Relaxed structures: CaAg2Si2

Biaxial strain was applied to CaAg2Si2 in the (100) plane. Positive strain is tensile. Indices refer to the conventional cell of the ordered crystal (I4/mmm). The atoms and the rest of the lattice relaxed, so that the only stress is the imposed one.

CaAg2Si2 (I4/mmm), relaxed in r2SCAN (our DFT code):
{"group": "I4/mmm", "cell": {"a": 4.25, "c": 10.543}, "sites": [["Ag", "4d", 0, 0.5, 0.25], ["Ca", "2a", 0, 0, 0], ["Si", "4e", 0, 0, 0.3919]]}

CaAg2Si2 (I4/mmm), relaxed in PBEsol (our DFT code):
{"group": "I4/mmm", "cell": {"a": 4.215, "c": 10.423}, "sites": [["Ag", "4d", 0, 0.5, 0.25], ["Ca", "2a", 0, 0, 0], ["Si", "4e", 0, 0, 0.3904]]}

CaAg2Si2 (I4/mmm), relaxed in r2SCAN+rVV10 (our DFT code):
{"group": "I4/mmm", "cell": {"a": 4.23, "c": 10.518}, "sites": [["Ag", "4d", 0, 0.5, 0.25], ["Ca", "2a", 0, 0, 0], ["Si", "4e", 0, 0, 0.3919]]}

CaAg2Si2 (I4/mmm), relaxed in HSE06 (our DFT code):
{"group": "I4/mmm", "cell": {"a": 4.269, "c": 10.552}, "sites": [["Ag", "4d", 0, 0.5, 0.25], ["Ca", "2a", 0, 0, 0], ["Si", "4e", 0, 0, 0.3922]]}

CaAg2Si2 (I4/mmm), relaxed in vdW-DF-C09 (SIESTA):
{"group": "I4/mmm", "cell": {"a": 4.24, "c": 10.502}, "sites": [["Ag", "4d", 0, 0.5, 0.25], ["Ca", "2a", 0, 0, 0], ["Si", "4e", 0, 0, 0.3908]]}

CaAg2Si2 (I4/mmm), -2.4% biaxial strain in the (100) plane, relaxed in r2SCAN (our DFT code):
{"group": "Immm", "cell": {"a": 4.148, "b": 4.323, "c": 10.29}, "sites": [["Ag", "4j", 0, 0.5, 0.2532], ["Ca", "2a", 0, 0, 0], ["Si", "4i", 0, 0, 0.3906]]}

CaAg2Si2 (I4/mmm), -2.4% biaxial strain in the (100) plane, relaxed in PBEsol (our DFT code):
{"group": "Immm", "cell": {"a": 4.114, "b": 4.293, "c": 10.173}, "sites": [["Ag", "4j", 0, 0.5, 0.2537], ["Ca", "2a", 0, 0, 0], ["Si", "4i", 0, 0, 0.3892]]}

CaAg2Si2 (I4/mmm), -2.4% biaxial strain in the (100) plane, relaxed in r2SCAN+rVV10 (our DFT code):
{"group": "Immm", "cell": {"a": 4.128, "b": 4.304, "c": 10.265}, "sites": [["Ag", "4j", 0, 0.5, 0.2534], ["Ca", "2a", 0, 0, 0], ["Si", "4i", 0, 0, 0.3906]]}

CaAg2Si2 (I4/mmm), -2.4% biaxial strain in the (100) plane, relaxed in HSE06 (our DFT code):
{"group": "Immm", "cell": {"a": 4.167, "b": 4.336, "c": 10.299}, "sites": [["Ag", "4j", 0, 0.5, 0.2525], ["Ca", "2a", 0, 0, 0], ["Si", "4i", 0, 0, 0.3909]]}

CaAg2Si2 (I4/mmm), -2.4% biaxial strain in the (100) plane, relaxed in vdW-DF-C09 (SIESTA):
{"group": "Immm", "cell": {"a": 4.138, "b": 4.321, "c": 10.25}, "sites": [["Ag", "4j", 0, 0.5, 0.254], ["Ca", "2a", 0, 0, 0], ["Si", "4i", 0, 0, 0.3896]]}

CaAg2Si2 (I4/mmm), -1.2% biaxial strain in the (100) plane, relaxed in r2SCAN (our DFT code):
{"group": "Immm", "cell": {"a": 4.199, "b": 4.286, "c": 10.416}, "sites": [["Ag", "4j", 0, 0.5, 0.2515], ["Ca", "2a", 0, 0, 0], ["Si", "4i", 0, 0, 0.3913]]}

CaAg2Si2 (I4/mmm), -1.2% biaxial strain in the (100) plane, relaxed in PBEsol (our DFT code):
{"group": "Immm", "cell": {"a": 4.165, "b": 4.254, "c": 10.298}, "sites": [["Ag", "4j", 0, 0.5, 0.2518], ["Ca", "2a", 0, 0, 0], ["Si", "4i", 0, 0, 0.3898]]}

CaAg2Si2 (I4/mmm), -1.2% biaxial strain in the (100) plane, relaxed in r2SCAN+rVV10 (our DFT code):
{"group": "Immm", "cell": {"a": 4.179, "b": 4.266, "c": 10.392}, "sites": [["Ag", "4j", 0, 0.5, 0.2516], ["Ca", "2a", 0, 0, 0], ["Si", "4i", 0, 0, 0.3912]]}

CaAg2Si2 (I4/mmm), -1.2% biaxial strain in the (100) plane, relaxed in HSE06 (our DFT code):
{"group": "Immm", "cell": {"a": 4.218, "b": 4.302, "c": 10.426}, "sites": [["Ag", "4j", 0, 0.5, 0.2511], ["Ca", "2a", 0, 0, 0], ["Si", "4i", 0, 0, 0.3915]]}

CaAg2Si2 (I4/mmm), -1.2% biaxial strain in the (100) plane, relaxed in vdW-DF-C09 (SIESTA):
{"group": "Immm", "cell": {"a": 4.189, "b": 4.28, "c": 10.376}, "sites": [["Ag", "4j", 0, 0.5, 0.2521], ["Ca", "2a", 0, 0, 0], ["Si", "4i", 0, 0, 0.3902]]}

CaAg2Si2 (I4/mmm), +1.2% biaxial strain in the (100) plane, relaxed in r2SCAN (our DFT code):
{"group": "Immm", "cell": {"a": 4.214, "b": 4.301, "c": 10.67}, "sites": [["Ag", "4j", 0, 0.5, 0.2513], ["Ca", "2a", 0, 0, 0], ["Si", "4i", 0, 0, 0.3926]]}

CaAg2Si2 (I4/mmm), +1.2% biaxial strain in the (100) plane, relaxed in PBEsol (our DFT code):
{"group": "Immm", "cell": {"a": 4.177, "b": 4.266, "c": 10.548}, "sites": [["Ag", "4j", 0, 0.5, 0.2516], ["Ca", "2a", 0, 0, 0], ["Si", "4i", 0, 0, 0.391]]}

CaAg2Si2 (I4/mmm), +1.2% biaxial strain in the (100) plane, relaxed in r2SCAN+rVV10 (our DFT code):
{"group": "Immm", "cell": {"a": 4.193, "b": 4.28, "c": 10.644}, "sites": [["Ag", "4j", 0, 0.5, 0.2514], ["Ca", "2a", 0, 0, 0], ["Si", "4i", 0, 0, 0.3925]]}

CaAg2Si2 (I4/mmm), +1.2% biaxial strain in the (100) plane, relaxed in HSE06 (our DFT code):
{"group": "Immm", "cell": {"a": 4.235, "b": 4.321, "c": 10.679}, "sites": [["Ag", "4j", 0, 0.5, 0.2512], ["Ca", "2a", 0, 0, 0], ["Si", "4i", 0, 0, 0.3929]]}

CaAg2Si2 (I4/mmm), +1.2% biaxial strain in the (100) plane, relaxed in vdW-DF-C09 (SIESTA):
{"group": "Immm", "cell": {"a": 4.198, "b": 4.291, "c": 10.628}, "sites": [["Ag", "4j", 0, 0.5, 0.252], ["Ca", "2a", 0, 0, 0], ["Si", "4i", 0, 0, 0.3914]]}

CaAg2Si2 (I4/mmm), +2.4% biaxial strain in the (100) plane, relaxed in r2SCAN (our DFT code):
{"group": "Immm", "cell": {"a": 4.178, "b": 4.352, "c": 10.796}, "sites": [["Ag", "4j", 0, 0.5, 0.2525], ["Ca", "2a", 0, 0, 0], ["Si", "4i", 0, 0, 0.3933]]}

CaAg2Si2 (I4/mmm), +2.4% biaxial strain in the (100) plane, relaxed in PBEsol (our DFT code):
{"group": "Immm", "cell": {"a": 4.138, "b": 4.317, "c": 10.673}, "sites": [["Ag", "4j", 0, 0.5, 0.253], ["Ca", "2a", 0, 0, 0], ["Si", "4i", 0, 0, 0.3916]]}

CaAg2Si2 (I4/mmm), +2.4% biaxial strain in the (100) plane, relaxed in r2SCAN+rVV10 (our DFT code):
{"group": "Immm", "cell": {"a": 4.156, "b": 4.331, "c": 10.77}, "sites": [["Ag", "4j", 0, 0.5, 0.2528], ["Ca", "2a", 0, 0, 0], ["Si", "4i", 0, 0, 0.3932]]}

CaAg2Si2 (I4/mmm), +2.4% biaxial strain in the (100) plane, relaxed in HSE06 (our DFT code):
{"group": "Immm", "cell": {"a": 4.197, "b": 4.372, "c": 10.806}, "sites": [["Ag", "4j", 0, 0.5, 0.2524], ["Ca", "2a", 0, 0, 0], ["Si", "4i", 0, 0, 0.3937]]}

CaAg2Si2 (I4/mmm), +2.4% biaxial strain in the (100) plane, relaxed in vdW-DF-C09 (SIESTA):
{"group": "Immm", "cell": {"a": 4.154, "b": 4.342, "c": 10.754}, "sites": [["Ag", "4j", 0, 0.5, 0.2539], ["Ca", "2a", 0, 0, 0], ["Si", "4i", 0, 0, 0.3921]]}

CaAg2Si2 (I4/mmm), +2.4% biaxial strain in the (100) plane, other dimensions held, relaxed in r2SCAN (our DFT code):
{"group": "Immm", "cell": {"a": 4.25, "b": 4.352, "c": 10.796}, "sites": [["Ag", "4j", 0, 0.5, 0.2512], ["Ca", "2a", 0, 0, 0], ["Si", "4i", 0, 0, 0.3929]]}

CaAg2Si2 (I4/mmm), +2.4% biaxial strain in the (100) plane, other dimensions held, relaxed in PBEsol (our DFT code):
{"group": "Immm", "cell": {"a": 4.215, "b": 4.317, "c": 10.673}, "sites": [["Ag", "4j", 0, 0.5, 0.2515], ["Ca", "2a", 0, 0, 0], ["Si", "4i", 0, 0, 0.3911]]}

CaAg2Si2 (I4/mmm), +2.4% biaxial strain in the (100) plane, other dimensions held, relaxed in r2SCAN+rVV10 (our DFT code):
{"group": "Immm", "cell": {"a": 4.23, "b": 4.331, "c": 10.77}, "sites": [["Ag", "4j", 0, 0.5, 0.2514], ["Ca", "2a", 0, 0, 0], ["Si", "4i", 0, 0, 0.3928]]}

CaAg2Si2 (I4/mmm), +2.4% biaxial strain in the (100) plane, other dimensions held, relaxed in HSE06 (our DFT code):
{"group": "Immm", "cell": {"a": 4.269, "b": 4.372, "c": 10.806}, "sites": [["Ag", "4j", 0, 0.5, 0.2511], ["Ca", "2a", 0, 0, 0], ["Si", "4i", 0, 0, 0.3933]]}

CaAg2Si2 (I4/mmm), +2.4% biaxial strain in the (100) plane, other dimensions held, relaxed in vdW-DF-C09 (SIESTA):
{"group": "Immm", "cell": {"a": 4.24, "b": 4.342, "c": 10.754}, "sites": [["Ag", "4j", 0, 0.5, 0.252], ["Ca", "2a", 0, 0, 0], ["Si", "4i", 0, 0, 0.3916]]}
